Crystal record: SnCSi10 (C222)

This crystal was derived from GeSi5 (I-4m2; itself made from Si by substitution) by replacing Ge by C, then replacing 50% of the C by Sn in an ordered pattern.

The geometry is from PBEsol (VASP, 520 eV cutoff) under symmetry constraints. Single-point runs followed with LAK (VASP). Values from the machine-learned potential PET-OMAD-S follow a separate relaxation.

Computing times, on virtual CPUs of a shared server
Method | k-points | One run
PBEsol (VASP) | 6×6×6 | 3.7 min on 1 CPU
LAK (VASP) | 6×6×6 | 11 min on 2 CPUs
PET-OMAD-S | n/a | under 1 s on 1 CPU
One run is the wall time to compute the 12-atom cell from scratch, at fixed geometry with those k-points, plus any analysis of its bands, orbitals and charges, which differs between methods.

The formation energy's elemental references include diamond-cubic C.

The crystal is orthorhombic (C222). Its primitive cell in POSCAR format:
SnCSi10
1.0
3.7922 0 -3.7922
-3.7848 0 -3.7848
1.8924 7.8772 1.8924
Si Sn C
10 1 1
Direct
0.4498 0.2833 0.654
0.0502 0.8707 0.654
0.75 0.8426 0.1852
0.25 0.3325 0.165
0.0502 0.1293 0.346
0.4498 0.7167 0.346
0.75 0.1574 0.8148
0.25 0.6675 0.835
0.9737 0.5 0
0.5263 0 0
0.75 0.5 0.5
0.25 0 0.5

At 0 K, PET-OMAD-S finds no imaginary vibration in a supercell of 48 atoms. In PBEsol it is unstable against its elements.

Method | Band gap (eV) | Formation energy (eV/atom) | Volume per atom (Å³) | Bulk modulus (GPa)
PBEsol | 0.05 | 0.124 | 18.84 | n/a
PET-OMAD-S | n/a | 0.112 | 18.82 | 94
LAK | 0.71 | n/a | n/a | n/a

The tight-binding model GFN1-xTB disagrees on the volume per atom, giving 20.24 Å³.